Relaxed structures: TiO2

Biaxial strain was applied to TiO2 in the (010) plane. Positive strain is tensile. The atoms and the rest of the lattice relaxed, so that the only stress is the imposed one.

TiO2 (C2/m), -1.2% biaxial strain in the (010) plane, relaxed in PBEsol (VASP):
{"group": "C2/m", "cell": {"a": 12.03, "b": 3.77, "c": 6.459, "beta": 106.96}, "sites": [["O", "4i", 0.059, 0, 0.3701], ["O", "4i", 0.1341, 0, 0.0037], ["O", "4i", 0.1362, 0.5, 0.7039], ["O", "4i", 0.2356, 0.5, 0.3478], ["Ti", "4i", 0.1014, 0, 0.7077], ["Ti", "4i", 0.1974, 0, 0.2863]]}

TiO2 (C2/m), +1.2% biaxial strain in the (010) plane, relaxed in PBEsol (VASP):
{"group": "C2/m", "cell": {"a": 12.322, "b": 3.698, "c": 6.616, "beta": 106.96}, "sites": [["O", "4i", 0.0577, 0, 0.3696], ["O", "4i", 0.1333, 0, 0.0035], ["O", "4i", 0.1401, 0.5, 0.7065], ["O", "4i", 0.2368, 0.5, 0.3489], ["Ti", "4i", 0.1003, 0, 0.7098], ["Ti", "4i", 0.193, 0, 0.2821]]}

TiO2 (C2/m), +2.4% biaxial strain in the (010) plane, relaxed in PBEsol (VASP):
{"group": "C2/m", "cell": {"a": 12.468, "b": 3.662, "c": 6.694, "beta": 106.96}, "sites": [["O", "4i", 0.0571, 0, 0.3687], ["O", "4i", 0.1327, 0, 0.0036], ["O", "4i", 0.1416, 0.5, 0.7078], ["O", "4i", 0.2369, 0.5, 0.3487], ["Ti", "4i", 0.0994, 0, 0.7116], ["Ti", "4i", 0.1912, 0, 0.2801]]}

TiO2 (C2/m), +2.4% biaxial strain in the (010) plane, other dimensions held, relaxed in PBEsol (VASP):
{"group": "C2/m", "cell": {"a": 12.468, "b": 3.734, "c": 6.694, "beta": 106.96}, "sites": [["O", "4i", 0.057, 0, 0.3679], ["O", "4i", 0.1352, 0, 0.0038], ["O", "4i", 0.1405, 0.5, 0.7061], ["O", "4i", 0.2372, 0.5, 0.3474], ["Ti", "4i", 0.1001, 0, 0.7104], ["Ti", "4i", 0.1932, 0, 0.2808]]}
